Relaxed structures from a DFT study of interstitial P in InAs (F-43m)

They can include metastable forms and reference structures, such as a clean host or a free molecule. Learned potentials proposed many of the starting structures, and made any amorphous part.

A periodic cell (As27In27P, charge -3), relaxed in r2SCAN+rVV10:
55
Lattice="9.1235 0 -9.1235 0 9.1235 -9.1235 9.1235 9.1235 0" pbc="T T T"
As 13.73 13.704 -16.901
As 10.652 10.659 -16.718
As 16.729 16.725 -16.733
In 15.154 12.192 -15.145
In 12.273 15.123 -15.092
As 10.627 7.615 -13.683
As 13.686 10.408 -13.678
As 7.612 10.65 -13.688
P 13.673 13.576 -13.695
As 16.906 13.697 -13.725
As 13.684 16.929 -13.693
As 10.458 13.709 -13.643
In 15.087 15.115 -12.294
In 6.091 12.167 -12.159
In 12.212 12.196 -12.22
In 12.155 6.111 -12.147
In 9.097 9.11 -12.136
As 7.528 7.524 -10.726
As 10.656 10.635 -10.662
As 16.72 10.658 -10.652
As 10.636 4.574 -10.627
As 13.681 7.62 -10.618
As 4.57 10.648 -10.631
As 7.623 13.658 -10.625
As 10.64 16.726 -10.643
As 13.646 13.699 -10.475
In 6.121 9.105 -9.15
In 9.126 0.015 -9.123
In 6.068 3.063 -9.101
In 3.026 6.076 -9.067
In 9.121 6.144 -9.128
In 12.132 9.113 -9.095
In 9.126 12.118 -9.118
As 7.613 4.575 -7.621
As 4.564 7.614 -7.627
As 7.588 10.634 -7.585
As 13.679 10.655 -7.614
As 10.632 13.662 -7.616
As 10.705 7.535 -7.536
In 6.092 0.059 -6.1
In 3.045 3.053 -6.079
In 9.097 3.069 -6.073
In 0.06 6.082 -6.099
In 6.098 6.111 -6.096
In 3.037 9.076 -6.091
In 9.155 9.118 -6.106
As 4.567 4.584 -4.556
As 7.622 7.623 -4.567
As 10.642 10.655 -4.559
In 3.036 0.055 -3.029
In 0.031 3.065 -3.047
In 9.055 6.085 -3.025
In 6.09 9.073 -3.029
In 6.098 6.076 -0.064
In 3.061 3.064 -0.02

A periodic cell (As27In27P, charge -1), relaxed in r2SCAN+rVV10:
55
Lattice="9.1235 0 -9.1235 0 9.1235 -9.1235 9.1235 9.1235 0" pbc="T T T"
As 16.808 16.71 -16.816
As 10.734 10.718 -16.725
As 13.756 13.732 -16.711
In 9.111 12.1 -15.215
In 12.164 15.159 -15.157
In 15.222 18.015 -15.226
As 7.565 10.549 -13.765
As 16.733 13.738 -13.77
As 10.659 7.579 -13.74
As 13.703 10.63 -13.709
As 10.602 13.588 -13.725
As 13.648 16.697 -13.639
In 9.122 3.158 -12.225
In 9.135 9.118 -12.212
In 6.094 12.082 -12.216
In 12.183 12.162 -12.177
In 15.186 15.162 -12.17
P 11.581 16.171 -11.594
As 7.609 13.584 -10.759
As 10.673 4.602 -10.667
As 7.609 7.584 -10.683
As 13.738 7.577 -10.658
As 10.674 10.596 -10.673
As 16.715 10.729 -10.75
As 4.591 10.691 -10.592
As 13.751 13.587 -10.618
As 9.739 16.193 -9.742
In 9.143 0.297 -9.163
In 3.116 6.132 -9.202
In 9.17 12.174 -9.17
In 6.183 15.156 -9.187
In 12.222 3.151 -9.109
In 9.138 6.108 -9.128
In 6.125 9.117 -9.139
In 12.214 9.117 -9.133
In 15.225 12.102 -9.106
As 7.637 4.526 -7.632
As 4.605 7.593 -7.622
As 10.691 7.583 -7.599
As 7.652 10.644 -7.636
As 13.764 10.552 -7.569
As 10.771 13.606 -7.645
In 9.205 15.166 -6.204
In 6.106 6.023 -6.107
In 3.066 9.106 -6.112
In 9.156 9.112 -6.106
In 6.114 12.137 -6.105
In 12.205 12.089 -6.112
As 4.578 4.513 -4.588
As 7.618 7.592 -4.604
As 10.608 10.691 -4.581
In 3.089 6.098 -3.088
In 9.157 6.116 -3.086
In 6.106 9.104 -3.069
In 3.041 0.208 -3.02

A periodic cell (As27In27P, charge +1), relaxed in r2SCAN+rVV10:
55
Lattice="9.1235 0 -9.1235 0 9.1235 -9.1235 9.1235 9.1235 0" pbc="T T T"
In 9.121 9.148 -18.215
As 10.662 10.64 -16.715
As 13.685 13.698 -16.731
As 16.717 16.723 -16.74
In 6.123 9.149 -15.212
In 12.15 9.13 -15.161
In 12.147 15.183 -15.204
As 16.754 13.544 -13.827
As 10.632 7.573 -13.692
As 7.616 10.644 -13.668
As 13.686 10.637 -13.673
As 10.621 13.667 -13.713
As 13.655 16.673 -13.64
In 6.361 6.011 -12.259
In 9.114 3.04 -12.155
In 9.164 9.134 -12.175
In 15.204 9.122 -12.157
In 12.126 12.155 -12.204
In 9.127 15.179 -12.185
P 12.941 15.957 -11.39
As 10.638 4.549 -10.656
As 7.683 7.573 -10.666
As 13.676 7.598 -10.656
As 4.535 10.712 -10.671
As 13.622 13.727 -10.713
As 10.693 16.672 -10.682
As 10.657 10.638 -10.642
As 16.719 10.645 -10.637
As 7.598 13.699 -10.646
In 5.871 8.91 -9.326
In 9.01 12.056 -9.17
In 6.11 3.08 -9.101
In 12.152 3.071 -9.103
In 9.169 6.075 -9.1
In 15.192 6.087 -9.137
In 12.175 9.122 -9.128
In 2.945 6.008 -8.849
As 7.436 10.486 -7.77
As 7.621 4.584 -7.585
As 10.665 7.613 -7.596
As 13.697 10.645 -7.614
As 10.502 13.544 -7.576
As 4.534 7.566 -7.518
In 9.015 9.094 -6.19
In 6.035 12.057 -6.193
In 9.115 3.019 -6.095
In 12.177 12.161 -6.097
In 9.112 15.206 -6.094
In 6.104 6.07 -6.033
As 10.505 10.685 -4.703
As 4.545 4.548 -4.565
As 7.609 7.609 -4.541
In 2.954 0.266 -3.135
In 6.101 3.072 -3.053
In 3.037 6.075 -3.041

A periodic cell (As27In27P, charge -2, atomic moments summing to 0.6 μB), relaxed in r2SCAN+rVV10:
55
Lattice="9.1235 0 -9.1235 0 9.1235 -9.1235 9.1235 9.1235 0" pbc="T T T"
In 12.188 12.196 -18.222
As 13.732 13.706 -16.797
As 10.657 10.648 -16.712
As 16.732 16.745 -16.726
In 15.163 12.089 -15.152
In 12.275 15.242 -15.085
As 10.613 7.577 -13.68
As 13.687 10.379 -13.683
As 7.633 10.676 -13.676
P 13.671 13.634 -13.7
As 16.81 13.698 -13.733
As 13.682 17.027 -13.689
As 10.557 13.709 -13.635
In 15.08 15.225 -12.302
In 9.113 3.077 -12.179
In 9.096 9.101 -12.151
In 12.207 12.091 -12.215
In 6.089 12.172 -12.155
In 12.152 6.089 -12.143
In 9.091 15.19 -12.135
As 7.548 7.538 -10.705
As 16.715 10.647 -10.659
As 10.636 4.553 -10.625
As 13.681 7.582 -10.604
As 10.64 10.611 -10.647
As 4.573 10.673 -10.609
As 7.614 13.667 -10.623
As 13.642 13.698 -10.578
As 10.638 16.744 -10.646
In 6.104 9.099 -9.151
In 9.125 0.023 -9.123
In 9.12 6.114 -9.128
In 12.15 9.11 -9.096
In 9.128 12.132 -9.118
In 15.189 12.196 -9.146
In 6.111 15.19 -9.137
In 12.137 15.187 -9.114
As 7.615 4.552 -7.621
As 4.565 7.577 -7.643
As 10.684 7.552 -7.56
As 7.603 10.611 -7.603
As 13.678 10.679 -7.635
As 10.641 13.669 -7.616
In 6.116 0.116 -6.118
In 3.048 3.055 -6.08
In 9.14 3.078 -6.063
In 6.101 6.089 -6.101
In 3.018 9.029 -6.108
In 9.153 9.111 -6.093
In 9.149 15.187 -6.112
As 4.569 4.579 -4.557
As 7.635 7.584 -4.57
As 10.619 10.681 -4.57
In 3.008 0.115 -3.006
In 6.108 9.028 -3.014

A periodic cell (As27In27P, atomic moments summing to 0.5 μB), relaxed in r2SCAN+rVV10:
55
Lattice="9.1235 0 -9.1235 0 9.1235 -9.1235 9.1235 9.1235 0" pbc="T T T"
As 16.773 16.744 -16.759
As 10.737 10.702 -16.731
As 13.756 13.723 -16.729
In 9.104 12.103 -15.241
In 12.187 15.184 -15.199
In 15.206 18.088 -15.2
As 10.655 13.575 -13.773
As 16.733 13.726 -13.763
As 10.665 7.585 -13.722
As 7.584 10.579 -13.742
As 13.713 10.621 -13.721
As 13.662 16.706 -13.654
In 9.132 3.148 -12.218
In 9.138 9.118 -12.206
In 6.098 12.111 -12.213
In 12.186 12.137 -12.187
In 15.208 15.181 -12.183
P 11.483 16.192 -11.479
As 16.719 10.718 -10.75
As 10.676 4.593 -10.668
As 7.619 7.584 -10.683
As 13.73 7.589 -10.658
As 10.673 10.604 -10.673
As 7.603 13.614 -10.717
As 13.774 13.572 -10.659
As 4.595 10.681 -10.611
As 9.79 16.195 -9.792
In 6.123 9.11 -9.154
In 9.172 12.166 -9.169
In 6.166 15.202 -9.16
In 9.078 0.282 -9.104
In 12.221 3.133 -9.125
In 3.177 5.982 -9.128
In 9.146 6.098 -9.138
In 12.208 9.121 -9.136
In 15.239 12.105 -9.103
As 7.634 4.542 -7.635
As 4.597 7.593 -7.634
As 10.685 7.588 -7.614
As 7.639 10.643 -7.644
As 13.747 10.575 -7.582
As 10.727 13.608 -7.606
In 9.181 15.196 -6.163
In 6.109 6.045 -6.107
In 3.063 9.099 -6.108
In 9.153 9.115 -6.124
In 6.113 12.142 -6.111
In 12.218 12.104 -6.096
As 4.585 4.536 -4.585
As 7.632 7.596 -4.601
As 10.604 10.687 -4.595
In 9.124 5.99 -3.172
In 3.074 0.197 -3.081
In 3.087 6.095 -3.075
In 6.106 9.102 -3.067

A periodic cell (As27In27P, charge +1), relaxed in r2SCAN+rVV10:
55
Lattice="9.1235 0 -9.1235 0 9.1235 -9.1235 9.1235 9.1235 0" pbc="T T T"
In 9.162 9.141 -18.213
In 12.19 12.19 -18.197
In 15.287 15.273 -18.214
As 10.664 10.672 -16.709
As 16.785 16.763 -16.671
As 13.7 13.681 -16.622
In 6.138 9.192 -15.189
In 12.172 9.166 -15.201
In 9.173 12.186 -15.184
P 13.025 12.987 -14.349
As 10.699 7.633 -13.651
As 7.635 10.694 -13.655
As 13.675 10.742 -13.702
As 10.751 13.677 -13.674
As 16.856 13.661 -13.7
As 13.661 16.835 -13.712
In 14.874 14.871 -12.486
In 8.992 8.992 -12.187
In 12.213 6.115 -12.133
In 3.059 9.191 -12.112
In 15.285 9.199 -12.091
In 6.103 12.201 -12.145
In 9.16 15.271 -12.091
In 12.062 12.076 -11.837
As 7.367 7.392 -10.874
As 10.702 4.612 -10.598
As 13.733 7.641 -10.619
As 10.49 10.489 -10.591
As 4.591 10.696 -10.614
As 16.792 10.707 -10.58
As 7.626 13.718 -10.624
As 10.702 16.76 -10.59
As 13.658 13.643 -10.517
In 8.991 6.093 -9.253
In 6.058 9 -9.251
In 12.199 9.151 -9.106
In 9.138 12.185 -9.11
In 6.14 3.06 -9.032
In 3.057 6.115 -9.038
As 10.492 7.675 -7.753
As 7.652 10.498 -7.753
As 4.593 7.63 -7.553
As 13.695 10.658 -7.578
As 10.662 13.673 -7.583
As 7.646 4.607 -7.546
In 12.065 6.402 -6.182
In 6.422 12.099 -6.181
In 3.073 3.066 -6.05
In 0.089 6.123 -6.065
In 6.112 6.115 -6.039
In 9.139 9.156 -6.05
As 10.668 10.66 -4.551
As 4.586 4.588 -4.539
As 7.63 7.639 -4.518
In 0.094 3.064 -2.981

A periodic cell (As64In64P, charge +1), relaxed in r2SCAN+rVV10:
129
Lattice="-12.1647 0 12.1647 0 12.1647 12.1647 -12.1647 12.1647 0" pbc="T T T"
In -12.167 12.197 0.038
In -9.195 9.065 0.233
In -0.02 3.037 3.037
In -3.043 6.062 3.038
In -6.073 9.109 3.083
In -9.139 12.167 3.077
As -4.576 4.549 4.549
As -13.697 13.67 4.549
As -7.621 7.583 4.556
As -10.662 10.619 4.555
In -3.044 3.037 6.062
In -6.096 6.066 6.071
In -0.01 6.073 6.071
In -9.136 9.108 6.077
In -3.057 9.098 6.069
In -12.179 12.147 6.068
In -6.095 12.149 6.086
In -18.206 12.198 6.077
In -9.148 15.182 6.062
As -7.622 4.55 7.587
As -10.657 7.585 7.589
As -4.581 7.586 7.588
As -13.692 10.619 7.584
As -7.618 10.628 7.594
As -16.711 13.695 7.619
As -10.661 13.662 7.586
As -13.694 16.716 7.586
In -9.188 0.22 9.057
In -6.076 3.071 9.11
In -9.136 6.072 9.111
In -3.06 6.064 9.1
In -18.013 9.066 9.051
In -12.169 9.108 9.11
In -6.097 9.107 9.109
In -0.051 9.084 9.086
In -15.169 12.168 9.108
In -9.138 12.15 9.109
In -3.059 12.151 9.116
In -12.184 15.183 9.098
In -6.098 15.188 9.115
In -9.169 18.186 9.076
As -10.66 4.551 10.624
As -13.69 7.583 10.625
As -7.617 7.591 10.629
As -16.663 10.626 10.633
As -10.652 10.628 10.628
As -4.58 10.63 10.629
As -19.781 13.737 10.63
As -13.681 13.678 10.644
As -7.617 13.669 10.629
As -16.728 16.725 10.642
As -10.666 16.688 10.626
As -13.72 19.748 10.628
In -18.363 12.043 12.048
In -6.097 6.079 12.149
In -9.137 9.107 12.15
In -3.062 9.114 12.149
In -6.098 12.149 12.148
In -9.131 15.189 12.149
In -12.23 18.181 12.114
In -9.137 3.071 12.171
In -18.208 6.092 12.201
In -12.175 6.066 12.15
In -15.163 9.109 12.175
In -12.16 12.149 12.152
In -15.261 15.146 12.155
In -3.056 15.196 12.156
As -16.816 13.59 13.596
As -13.697 4.549 13.67
As -16.71 7.624 13.701
As -10.658 7.586 13.665
As -19.778 10.626 13.747
As -13.677 10.644 13.686
As -7.616 10.63 13.666
As -22.792 13.695 13.7
As -10.646 13.675 13.673
As -4.579 13.672 13.667
As -19.768 16.725 13.682
As -13.731 16.676 13.66
As -7.615 16.723 13.663
As -10.752 19.657 13.732
As -16.738 19.758 13.672
As -13.696 22.794 13.669
In -9.146 6.064 15.187
In -12.177 9.099 15.19
In -6.096 9.113 15.183
In -15.257 12.156 15.154
In -9.13 12.15 15.187
In -3.055 12.161 15.19
In -18.256 15.147 15.151
In -12.191 15.18 15.179
In -6.09 15.196 15.19
In -15.233 18.213 15.178
In -9.129 18.207 15.219
In -12.206 21.278 15.218
As -13.695 7.587 16.716
As -16.725 10.644 16.733
As -10.659 10.629 16.694
As -19.767 13.677 16.729
As -13.73 13.664 16.68
As -7.612 13.667 16.717
As -22.824 16.715 16.716
As -16.75 16.677 16.679
As -10.677 16.701 16.704
As -19.782 19.748 16.69
As -13.706 19.725 16.703
As -16.741 22.793 16.714
In -9.158 9.085 18.196
In -12.229 12.116 18.182
In -15.232 15.18 18.22
In -9.129 15.214 18.208
In -18.297 18.182 18.181
In -12.173 18.232 18.237
In -15.193 21.277 18.204
As -10.75 13.729 19.661
As -19.785 16.688 19.744
As -13.706 16.701 19.733
As -16.678 19.656 19.659
As -19.81 22.764 19.737
As -13.717 10.629 19.751
As -16.737 13.675 19.764
As -22.822 19.755 19.752
In -12.203 15.214 21.282
In -15.191 18.206 21.282
P -20.6 21.944 21.975
As -13.693 13.667 22.798
As -16.747 16.722 22.796
As -19.821 19.732 22.753
As -22.838 22.762 22.762

A periodic cell (As64In64P, atomic moments summing to 0.5 μB), relaxed in r2SCAN+rVV10:
129
Lattice="-12.1647 0 12.1647 0 12.1647 12.1647 -12.1647 12.1647 0" pbc="T T T"
In -3.062 3.072 0.02
In -8.998 8.976 0.024
In -0.157 0.255 0.16
In -6.093 3.047 3.045
In -6.096 9.123 3.029
In -9.144 12.156 3.035
In -3.126 0.025 3.127
In -0.019 3.072 3.063
In -3.052 6.098 3.054
As -4.563 4.561 4.564
As -7.605 7.597 4.554
As -10.653 10.639 4.553
As -13.694 13.698 4.573
In -6.042 0.006 6.043
In -12.175 18.186 6.04
In -9.113 3.049 6.085
In -3.045 3.046 6.093
In -12.16 6.096 6.065
In -6.074 6.095 6.075
In -9.117 9.128 6.07
In -3.029 9.124 6.098
In -12.167 12.167 6.075
In -9.109 15.184 6.075
As -7.597 4.577 7.598
As -10.642 7.614 7.592
As -4.553 7.598 7.607
As -13.686 10.644 7.597
As -7.596 10.644 7.597
As -16.727 13.687 7.602
As -10.64 13.677 7.598
As -13.689 16.716 7.607
In -9.04 0.119 9.045
In -0.026 8.974 9.001
In -6.084 3.049 9.113
In -12.165 3.104 9.114
In -15.212 6.093 9.121
In -9.113 6.107 9.114
In -12.164 9.128 9.119
In -6.07 9.129 9.118
In -15.21 12.161 9.119
In -9.119 12.16 9.12
In -3.033 12.157 9.145
In -12.163 15.195 9.119
In -6.074 15.184 9.111
In -15.237 18.204 9.129
In -9.114 18.212 9.115
As -10.642 4.602 10.643
As -13.69 7.612 10.641
As -7.591 7.614 10.644
As -16.732 10.637 10.634
As -10.641 10.643 10.642
As -13.683 13.675 10.64
As -7.596 13.678 10.641
As -10.641 16.71 10.642
As -13.721 19.719 10.627
As -4.553 10.64 10.654
As -19.76 13.729 10.667
As -16.738 16.7 10.655
As -11.524 22.295 11.522
In -18.24 12.167 12.148
In -9.113 3.106 12.166
In -12.172 6.105 12.173
In -6.064 6.096 12.161
In -15.214 9.125 12.166
In -9.118 9.129 12.165
In -12.164 12.158 12.165
In -6.074 12.168 12.169
In -15.196 15.195 12.168
In -9.118 15.196 12.164
In -12.154 18.247 12.155
In -6.037 18.187 12.176
In -15.162 21.32 12.178
As -13.693 4.584 13.694
As -16.732 7.601 13.684
As -10.64 7.613 13.691
As -13.687 10.64 13.687
As -7.596 10.645 13.687
As -19.78 10.655 13.66
As -16.725 13.678 13.685
As -10.639 13.675 13.684
As -4.571 13.698 13.695
As -22.777 13.775 13.727
As -13.676 16.723 13.678
As -7.605 16.717 13.69
As -19.748 16.756 13.695
As -10.625 19.722 13.72
As -16.697 19.773 13.67
As -13.787 22.89 13.788
In -9.121 6.095 15.213
In -12.166 9.125 15.214
In -15.208 12.158 15.21
In -9.118 12.162 15.211
In -18.244 15.204 15.201
In -12.167 15.195 15.198
In -15.199 18.241 15.2
In -9.128 18.206 15.236
In -18.242 21.269 15.188
In -12.178 21.319 15.162
As -13.682 7.601 16.734
As -16.723 10.626 16.724
As -10.634 10.637 16.733
As -19.76 13.668 16.709
As -13.683 13.677 16.727
As -7.601 13.688 16.728
As -22.787 16.707 16.716
As -16.719 16.721 16.72
As -10.653 16.701 16.739
As -19.761 19.769 16.729
As -13.668 19.772 16.698
As -16.742 22.767 16.743
In -18.237 12.159 18.238
In -12.146 12.167 18.242
In -15.2 15.204 18.244
In -18.239 18.241 18.24
In -15.187 21.268 18.243
In -21.263 21.302 18.263
As -13.693 16.755 19.748
As -22.781 19.667 19.678
As -19.706 22.852 19.707
As -13.659 10.655 19.781
As -16.707 13.668 19.762
As -10.664 13.727 19.763
As -19.752 16.704 19.753
As -16.727 19.768 19.761
In -18.262 21.301 21.262
P -22.067 22.272 22.07
As -13.725 13.774 22.779
As -16.715 16.706 22.788
As -19.676 19.667 22.781

A periodic cell (As64In64P, charge +1), relaxed in r2SCAN+rVV10:
129
Lattice="-12.1647 0 12.1647 0 12.1647 12.1647 -12.1647 12.1647 0" pbc="T T T"
In -6.079 6.067 0.021
In -0.033 3.009 3.007
In -3.073 6.048 3.011
In -6.105 9.101 3.032
In -9.161 12.128 3.003
As -4.59 4.535 4.536
As -7.631 7.581 4.538
As -10.676 10.615 4.529
As -13.714 13.66 4.533
In -0.067 6.03 6.026
In -12.203 12.128 6.044
In -9.198 15.129 6.008
In -6.079 0.015 6.065
In -3.072 3.011 6.051
In -6.11 6.058 6.051
In -9.153 9.103 6.052
In -3.068 9.107 6.064
In -6.108 12.142 6.06
As -7.628 4.543 7.577
As -10.667 7.581 7.574
As -4.592 7.582 7.571
As -13.699 10.626 7.594
As -7.633 10.625 7.572
As -10.684 13.636 7.569
As -16.737 13.673 7.599
As -13.733 16.701 7.575
In -9.14 0.014 9.126
In -6.107 3.033 9.098
In -15.184 6.066 9.125
In -9.154 6.058 9.095
In -3.077 6.069 9.096
In -12.173 9.101 9.099
In -6.117 9.098 9.088
In -15.253 12.112 9.115
In -9.144 12.143 9.096
In -3.075 12.148 9.102
In -12.234 15.141 9.06
In -0.015 9.136 9.153
In -9.201 18.195 9.342
As -10.669 4.534 10.615
As -13.694 7.602 10.634
As -7.633 7.581 10.613
As -16.812 10.557 10.556
As -10.658 10.629 10.622
As -4.598 10.621 10.607
As -13.728 13.639 10.621
As -19.77 13.672 10.632
As -7.626 13.679 10.607
As -16.746 16.711 10.623
As -13.714 19.749 10.618
As -10.756 16.619 10.673
In -9.154 3.01 12.132
In -12.194 6.048 12.131
In -6.108 6.068 12.127
In -15.25 9.125 12.117
In -9.141 9.107 12.136
In -3.073 9.117 12.133
In -18.254 12.11 12.115
In -12.18 12.146 12.14
In -6.103 12.148 12.131
In -0.035 12.146 12.144
In -15.236 15.177 12.134
In -3.062 15.173 12.144
In -9.13 15.174 12.162
In -12.218 18.23 12.161
In -9.149 21.283 12.184
As -10.675 7.579 13.637
As -13.725 10.634 13.643
As -16.749 13.638 13.64
As -19.794 16.7 13.636
As -13.713 4.537 13.657
As -16.733 7.603 13.675
As -19.776 10.626 13.671
As -7.614 10.613 13.666
As -22.837 13.66 13.656
As -10.663 13.664 13.665
As -4.59 13.661 13.658
As -13.707 16.684 13.663
As -7.623 16.706 13.671
As -16.752 19.748 13.655
As -10.674 19.738 13.664
As -13.712 22.783 13.659
In -9.179 6.029 15.136
In -12.232 9.066 15.137
In -18.311 15.139 15.135
In -15.229 12.146 15.188
In -3.062 12.145 15.171
In -9.126 12.157 15.166
In -12.175 15.182 15.195
In -6.107 15.18 15.183
In -15.21 18.23 15.152
In -9.151 18.225 15.183
In -18.216 21.299 15.191
In -12.193 21.259 15.178
As -10.751 10.674 16.618
As -16.697 16.616 16.613
As -13.732 7.58 16.694
As -16.746 10.629 16.711
As -19.801 13.636 16.686
As -13.705 13.663 16.706
As -7.623 13.665 16.706
As -22.85 16.698 16.684
As -10.662 16.705 16.708
As -19.819 19.699 16.678
As -13.707 19.738 16.696
As -16.727 22.806 16.728
In -9.19 9.325 18.178
In -12.203 12.157 18.244
In -15.207 15.172 18.239
In -9.144 15.184 18.226
In -18.027 18.189 18.17
In -12.187 18.225 18.219
In -15.186 21.282 18.221
P -20.609 18.895 18.924
As -16.763 13.678 19.743
As -10.664 13.665 19.747
As -19.85 16.672 19.683
As -13.7 16.705 19.746
As -22.855 19.702 19.713
As -19.784 22.848 19.749
As -13.704 10.614 19.755
As -16.679 19.751 19.751
In -18.356 21.177 21.177
In -18.231 15.218 21.302
In -12.187 15.18 21.263
As -13.712 13.661 22.779
As -16.725 16.737 22.809
As -22.807 22.807 22.808
As -19.783 19.752 22.856

A periodic cell (As27In27P, charge +1), relaxed in r2SCAN+rVV10:
55
Lattice="9.1235 0 -9.1235 0 9.1235 -9.1235 9.1235 9.1235 0" pbc="T T T"
In 12.151 12.172 -18.221
As 16.656 16.81 -16.754
As 10.629 10.669 -16.692
As 13.65 13.705 -16.709
In 9.017 6.254 -15.169
In 12.15 9.16 -15.173
In 9.099 12.167 -15.169
In 15.157 12.197 -15.182
In 6.077 9.091 -15.104
As 13.666 10.67 -13.652
As 10.609 13.705 -13.672
As 16.709 13.721 -13.707
As 13.672 16.671 -13.655
As 10.64 7.635 -13.649
As 7.604 10.632 -13.643
In 9.105 3.105 -12.185
In 12.136 12.199 -12.164
In 6.08 6.06 -12.129
In 12.139 6.106 -12.136
In 3.106 9.066 -12.1
In 9.115 9.125 -12.107
In 15.189 9.184 -12.115
In 6.114 12.114 -12.082
In 9.11 15.146 -12.079
As 13.755 7.539 -10.656
As 10.561 16.804 -10.654
As 10.643 4.554 -10.637
As 7.581 7.593 -10.616
As 4.555 10.63 -10.588
As 10.673 10.634 -10.628
As 16.691 10.735 -10.614
As 13.613 13.731 -10.622
As 7.648 13.596 -10.543
In 3.028 6.25 -9.175
In 12.166 8.996 -9.228
In 9.089 0.084 -9.102
In 6.012 3.129 -9.091
In 9.075 6.028 -9.123
In 6.094 9.126 -9.078
In 6.114 15.152 -9.089
In 9.206 12.057 -8.988
As 10.468 13.983 -7.727
As 4.551 7.632 -7.556
As 10.57 7.572 -7.618
As 7.561 4.561 -7.545
As 13.655 10.52 -7.537
As 7.571 10.632 -7.516
P 11.47 10.308 -6.672
In 2.944 3.618 -6.17
In 12.114 6.108 -6.082
In 6.047 6.098 -6.045
In 8.939 8.969 -6.022
As 4.599 4.571 -4.458
As 10.628 10.47 -4.5
As 7.518 7.525 -4.421

A periodic cell (As64In64P, charge +1), relaxed in r2SCAN+rVV10:
129
Lattice="-12.1647 0 12.1647 0 12.1647 12.1647 -12.1647 12.1647 0" pbc="T T T"
In -6.072 6.069 0.015
In -3.065 5.998 3.022
In -9.099 6.127 3.027
In -12.161 9.139 3.032
In -15.209 12.163 3.045
In -12.162 15.178 3.031
As -4.59 4.517 4.566
As -7.59 7.636 4.556
As -10.644 10.653 4.558
As -13.69 13.679 4.563
In -9.083 3.146 6.07
In -12.173 6.139 6.078
In -6.109 6.065 6.054
In -3.127 8.946 6.077
In -15.22 9.137 6.091
In -9.116 9.147 6.08
In -12.169 12.163 6.084
In -15.222 15.179 6.091
In -9.111 15.179 6.085
In -12.182 18.169 6.071
As -7.597 4.603 7.631
As -4.634 7.523 7.646
As -10.646 7.641 7.604
As -13.693 10.651 7.607
As -7.596 10.662 7.603
As -16.741 13.668 7.618
As -10.646 13.678 7.606
As -13.698 16.685 7.62
In -6.099 3.033 9.121
In -9.122 6.141 9.129
In -12.17 9.146 9.135
In -6.077 9.149 9.124
In -15.214 12.155 9.14
In -9.124 12.17 9.127
In -12.168 15.179 9.141
In -6.05 15.174 9.137
In -15.22 18.202 9.132
In -12.18 3.147 9.169
In -15.223 6.125 9.152
In -18.24 9.116 9.162
In -9.079 18.146 9.173
In -12.054 21.159 9.168
As -4.512 10.692 10.579
As -19.802 13.67 10.614
As -13.719 19.775 10.62
As -10.618 4.604 10.654
As -13.694 7.634 10.66
As -7.593 7.644 10.655
As -16.729 10.645 10.67
As -10.646 10.661 10.654
As -13.698 13.675 10.663
As -7.602 13.681 10.651
As -16.751 16.705 10.657
As -10.648 16.681 10.68
In -12.197 6.064 12.142
In -3.05 9.156 12.142
In -3.05 15.173 12.147
In -12.152 18.302 12.107
In -9.13 3.033 12.153
In -6.093 6.092 12.159
In -21.254 9.117 12.178
In -15.21 9.137 12.201
In -9.126 9.147 12.173
In -18.257 12.187 12.158
In -12.177 12.161 12.179
In -6.089 12.15 12.162
In -15.233 15.186 12.176
In -9.117 15.174 12.203
In -12.162 24.324 12.163
As -10.604 7.521 13.615
As -13.741 16.847 13.578
As -13.685 4.516 13.661
As -16.716 7.585 13.7
As -19.745 10.647 13.687
As -13.65 10.623 13.722
As -7.67 10.69 13.737
As -16.704 13.637 13.71
As -22.798 13.669 13.676
As -10.686 13.693 13.726
As -4.57 13.667 13.682
As -19.758 16.704 13.665
As -7.604 16.722 13.698
As -16.756 19.819 13.659
As -10.644 19.783 13.672
As -13.69 22.815 13.678
In -12.173 8.945 15.122
In -12.135 15.44 15.053
In -18.214 9.14 15.206
In -6.109 9.154 15.202
In -21.276 12.156 15.203
In -18.239 15.185 15.183
In -6.105 15.173 15.202
In -21.285 18.2 15.198
In -15.23 18.31 15.186
In -15.142 12.137 15.272
In -9.224 12.182 15.314
As -13.941 14.182 16.477
As -13.707 7.497 16.707
As -19.752 13.676 16.718
As -22.798 16.684 16.72
As -16.837 16.848 16.675
As -10.635 16.799 16.72
As -19.794 19.772 16.697
As -13.699 19.801 16.717
As -16.739 22.814 16.727
As -10.66 10.377 16.781
As -16.691 10.624 16.765
As -7.632 13.687 16.764
P -12.824 10.821 17.583
In -12.297 13.153 18.123
In -18.235 12.162 18.239
In -15.365 15.441 18.281
In -18.309 18.299 18.265
In -18.255 24.322 18.256
In -21.247 21.156 18.361
As -13.63 10.379 19.75
As -16.69 13.695 19.731
As -10.567 13.841 19.849
As -19.737 16.681 19.769
As -13.695 16.799 19.78
As -22.784 19.615 19.797
As -16.743 19.782 19.773
As -19.759 22.78 19.776
In -15.099 12.184 21.189
In -21.301 24.264 21.281
As -13.651 13.688 22.784
As -16.719 16.722 22.812
As -19.762 19.74 22.819
As -22.806 22.782 22.824
